Relaxed structures: Mo3Re7

In Mo3Re7, every Mo atom was replaced by Ta or W. Each began in the structure of Mo3Re7, and the atoms and the lattice relaxed within its symmetry.

Ta3Re7 (P3m1), held on the lattice of Mo3Re7, relaxed in PBEsol (VASP):
{"group": "P3m1", "cell": {"a": 2.752, "c": 22.676}, "sites": [["Re", "1b", "1/3", "2/3", 0.4635], ["Re", "1b", "1/3", "2/3", 0.654], ["Re", "1b", "1/3", "2/3", 0.8456], ["Re", "1c", "2/3", "1/3", 0.1456], ["Re", "1c", "2/3", "1/3", 0.5559], ["Re", "1c", "2/3", "1/3", 0.7475], ["Re", "1c", "2/3", "1/3", 0.9381], ["Ta", "1b", "1/3", "2/3", 0.0426], ["Ta", "1b", "1/3", "2/3", 0.2484], ["Ta", "1c", "2/3", "1/3", 0.3588]]}
